Computed properties of Ba3SrAl2Nb2O12 (I4mm)

Ba3SrAl2Nb2O12 was built from Sr2ScNbO6 (P4/mmm; itself made from SrTiO3 by substitution) by replacing Sc by Al, then replacing 75% of the Sr by Ba in an ordered pattern.

Structure relaxed by r2SCAN in our DFT code. Also run on that structure: the hybrid HSE06@PBE (GPAW). Relaxed separately: PBEsol (our DFT code).

Computing times, on virtual CPUs of a shared Intel Xeon (Granite Rapids) server
Method | k-points | One run
r2SCAN (our DFT code) | 4×4×4 | 55 s on 1 CPU
r2SCAN (VASP) | 4×4×4 | not given
PBEsol (our DFT code) | 4×4×4 | 40 s on 1 CPU
rSCAN (VASP) | 4×4×4 | not given
HSE06@PBE (GPAW) | 2×2×2 | not given
One run is the wall time to compute the 20-atom cell from scratch, at fixed geometry with those k-points, plus any analysis of its bands, orbitals and charges, which differs between methods.

The crystal is tetragonal, I4mm (No. 107), with a = 5.647 Å, c = 15.890 Å. Its sites are O 8c (0.253, 0.253, 0.0023), 4b (0, 1/2, 0.3735), 8c (0.251, 0.251, 0.2487), 4b (0, 1/2, 0.1260); Al 4b (0, 1/2, 0.0017); Ba 2a (0, 0, 0.3866), 2a (0, 0, 0.8873), 2a (0, 0, 0.1141); Sr 2a (0, 0, 0.6075); Nb 4b (0, 1/2, 0.2489). Sr has 4 O at 2.59 Å; Nb has 6 O at 1.95 to 2.00 Å; Al has 6 O at 1.97 to 2.04 Å.

Band gap (eV): r2SCAN gives 0.75, HSE06@PBE gives 2.43, PBEsol gives 0.43
Formation energy (eV/atom): r2SCAN gives −3.185, PBEsol gives −3.012
Volume per atom (Å³): r2SCAN gives 12.67, PBEsol gives 12.50
Bulk modulus (GPa): PBEsol gives 170
Shear modulus (GPa): PBEsol gives 109
Debye temperature from elasticity (K): PBEsol gives 597

In r2SCAN the gap is direct in this ordered cell; the valence edge is mainly O p; the conduction edge is mainly Nb d.

At 0 K, PBEsol finds no imaginary vibration at the zone centre, though the machine-learned potential SevenNet-l3i5 finds it unstable, with imaginary vibration at the zone centre (down to 47i cm⁻¹).